Relaxed structures: ScAlN2

One point defect at a time was put into ScAlN2: N vacancy (next to 4 Al and 2 Sc); Al vacancy; Sc-on-Al antisite. The perfect cell has 32 atoms. Its lattice was held, and the atoms relaxed.

A neutral N vacancy (next to 4 Al and 2 Sc) in ScAlN2 (P4/mmm), 32-atom cell, relaxed in PBEsol (VASP):
31
Lattice="0 6.0735 4.3151 0 -6.0735 4.3151 6.0735 0 4.3151" pbc="T T T"
N 0.01 -0.001 1.861
Sc 1.475 -1.512 2.149
Al 3.004 0.115 4.161
Al 0.077 2.835 4.15
Al 3.005 -2.739 4.292
N 4.479 -1.447 4.278
N 1.606 -1.283 4.312
N 1.52 1.48 4.31
N 4.292 1.644 4.308
N 1.394 4.265 4.311
Al 0 5.749 4.28
Al 0.133 0.017 4.467
Al 2.851 2.942 4.461
N 3.031 -3.028 6.218
Sc 1.522 -4.563 6.256
Sc 4.549 1.481 6.448
Sc 4.566 -4.505 6.472
Sc 1.563 -1.528 6.486
Sc 4.555 -1.514 6.469
Sc 4.551 4.551 6.467
N 0.029 -0.003 6.605
N 3.006 3.04 6.562
N 6.069 -3.043 6.723
Sc 1.518 1.512 6.68
N 3.041 0.009 6.755
Al 5.796 -3.028 8.647
N 4.816 1.434 8.626
N 4.647 -1.446 8.658
Al 3.378 0.041 8.654
N 3.041 0.028 10.647
N 6.071 -3.068 10.685

A neutral Al vacancy in ScAlN2 (P4/mmm), 32-atom cell, spin-polarized, relaxed in PBEsol (VASP):
{"group": "I4/mmm", "cell": {"a": 8.589, "c": 8.63}, "sites": [["Al", "2b", 0, 0, 0.5], ["Al", "4c", 0, 0.5, 0], ["Al", "8h", 0.2473, 0.2473, 0], ["N", "4d", 0, 0.5, 0.25], ["N", "4e", 0, 0, 0.2774], ["N", "8f", 0.25, 0.25, 0.25], ["N", "8i", 0, 0.273, 0], ["N", "8j", 0, 0.2531, 0.5], ["Sc", "16n", 0, 0.2469, 0.2457]]}

A neutral Sc-on-Al antisite in ScAlN2 (P4/mmm), 32-atom cell, relaxed in PBEsol (VASP):
{"group": "I4/mmm", "cell": {"a": 8.589, "c": 8.63}, "sites": [["Al", "2b", 0, 0, 0.5], ["Al", "4c", 0, 0.5, 0], ["Al", "8h", 0.2479, 0.2479, 0.5], ["N", "4d", 0, 0.5, 0.25], ["N", "4e", 0, 0, 0.2562], ["N", "8f", 0.25, 0.25, 0.25], ["N", "8i", 0, 0.26, 0], ["N", "8j", 0, 0.2489, 0.5], ["Sc", "2a", 0, 0, 0], ["Sc", "16n", 0, 0.2515, 0.2514]]}
